Nd3Mn2Sn7 (Cmmm)

The starting structure is that of Nd3Ni2Sn7 (Cmmm), with Ni replaced by Mn.

Method
VASP relaxed the atoms and the lattice in PBE, with PBE PAW potentials (Mn_pv, Sn_d, Nd_3), a 520 eV cutoff, Gaussian smearing of 0.1 eV and 6×6×1 k-points along the computed cell's own vectors. The spins are collinear and spin–orbit coupling is left out, so no moment has an orbital part. An atom's moment is the part within a sphere round it, so the atoms' moments needn't add up to the cell's. In a test, such moments on V to Ni lay typically 0.2 to 0.4 μB from measured ordered moments. In a test, a search of spin orders like the one below ended with antiparallel spins for three in four known antiferromagnets, and with parallel ones for seven in eight ferromagnets.

Computing times, on virtual CPUs of a shared Intel Xeon server
Method | k-points | Work | Runs | Total CPU time
PBE (VASP) | 6×6×1 | 1 cell of 24 atoms, relaxed | 9 | 17 h
A total includes any relaxation, mostly from another method's geometry, and further runs for band edges, spin states, other properties or references, whose cells and meshes can differ.

The 4f electrons of Nd are frozen in the core, as in Nd³⁺, so no computed moment includes theirs. By Hund's rules the free ion has 3.27 μB, from spin and orbit together, and a crystal's field can lower that. The PBE formation energy is against the pure elements, each relaxed by the same method, and has no fitted corrections. In a test on known compounds, such values lay typically 0.05 eV per atom from measured enthalpies, and over 0.18 in one case of ten. It doesn't show whether the crystal is stable against other compounds.

Structure
The crystal is orthorhombic (Cmmm). Its 24-atom cell in POSCAR format:
Nd3Mn2Sn7
1.0
0 0 -4.6719
-4.7338 0 0
0 27.7076 0
Mn Sn Nd
4 14 6
Direct
0.5 0.5 0.1262
0.5 0 0.3738
0.5 0 0.6262
0.5 0.5 0.8738
0 0 0
0 0.5 0.0882
0 0 0.4118
0.5 0.5 0.4103
0.5 0 0.0897
0.5 0.5 0.219
0.5 0 0.281
0 0.5 0.5
0 0 0.5882
0 0.5 0.9118
0.5 0 0.9103
0.5 0.5 0.5897
0.5 0 0.719
0.5 0.5 0.781
0.5 0.5 0
0 0.5 0.3156
0 0 0.1844
0.5 0 0.5
0 0 0.8156
0 0.5 0.6844

Spin moments in μB, without the 4f electrons of Nd, in the same order of atoms:
PBE: 2.52 −2.52 −2.52 2.52 0.01 −0.07 0.07 0.07 −0.07 −0.04 0.04 −0.01 0.07 −0.07 −0.07 0.07 0.04 −0.04 −0.06 0.03 −0.03 0.06 −0.03 0.03

Results
Property | Method and value
Net spin moment of the 24-atom cell, without the 4f electrons of Nd | PBE gives 0.00 μB
Formation energy | PBE gives −0.385 eV/atom
Volume | PBE gives 25.53 Å³ per atom

In PBE the state given has antiparallel spins that cancel, and no gap or one of under 0.1 eV. Its spins started with sizes of 4 μB on Mn. The cell was doubled to hold this order. The crystal was first relaxed from a start with parallel spins, and two other patterns of signs were then tried at that geometry. The lower lay 23 meV per atom of Mn below the first state, so it was relaxed in its turn and is the one given. The first had parallel spins, with a net moment of 9.44 μB for this cell. An order that wasn't tried may lie lower. The relaxation kept the symmetry of the atoms and their starting spins. Any distortions of under 0.02 Å were then averaged out.